Relaxed structures: Au4Cu3In

In Au4Cu3In, a fraction x of the In atoms was replaced by Ga. Every composition used one cell of 16 atoms with 2 of these sites, and the atoms and the lattice relaxed.

Au4Cu3In (Fmmm), relaxed in r2SCAN (VASP) (doubtful: the k-mesh, or the interpolation on it, may be too coarse):
{"group": "Fmmm", "cell": {"a": 5.958, "b": 6.0, "c": 14.113}, "sites": [["Au", "16j", 0.25, 0.25, 0.1339], ["Cu", "4a", 0, 0, 0], ["Cu", "8i", 0, 0, 0.2489], ["In", "4b", 0, 0, 0.5]]}

Au4Cu3In (Fmmm), relaxed in PBEsol (VASP) (doubtful: the k-mesh, or the interpolation on it, may be too coarse):
{"group": "Fmmm", "cell": {"a": 5.861, "b": 5.917, "c": 14.184}, "sites": [["Au", "16j", 0.25, 0.25, 0.1337], ["Cu", "4a", 0, 0, 0], ["Cu", "8i", 0, 0, 0.249], ["In", "4b", 0, 0, 0.5]]}

Au8Cu6InGa (Cmmm), relaxed in PBEsol (VASP) (doubtful: the cells may differ in a second way, such as a distortion that only some of them made, so their differences needn't come from the stated change):
{"group": "Cmmm", "cell": {"a": 6.951, "b": 12.093, "c": 5.717}, "sites": [["Au", "16r", 0.2305, 0.37, 0.2477], ["Cu", "2a", 0, 0, 0], ["Cu", "2c", 0, 0.5, 0.5], ["Cu", "4i", 0, 0.2322, 0], ["Cu", "4j", 0, 0.2384, 0.5], ["Ga", "2b", 0, 0.5, 0], ["In", "2d", 0, 0, 0.5]]}

Au4Cu3Ga (Fmmm), relaxed in r2SCAN (VASP) (doubtful: the k-mesh, or the interpolation on it, may be too coarse):
{"group": "Fmmm", "cell": {"a": 5.997, "b": 6.039, "c": 13.229}, "sites": [["Au", "16j", 0.25, 0.25, 0.1265], ["Cu", "4a", 0, 0, 0], ["Cu", "8i", 0, 0, 0.2491], ["Ga", "4b", 0, 0, 0.5]]}

Au4Cu3Ga (Fmmm), relaxed in PBEsol (VASP) (doubtful: the k-mesh, or the interpolation on it, may be too coarse):
{"group": "Fmmm", "cell": {"a": 5.957, "b": 5.972, "c": 13.17}, "sites": [["Au", "16j", 0.25, 0.25, 0.1267], ["Cu", "4a", 0, 0, 0], ["Cu", "8i", 0, 0, 0.249], ["Ga", "4b", 0, 0, 0.5]]}
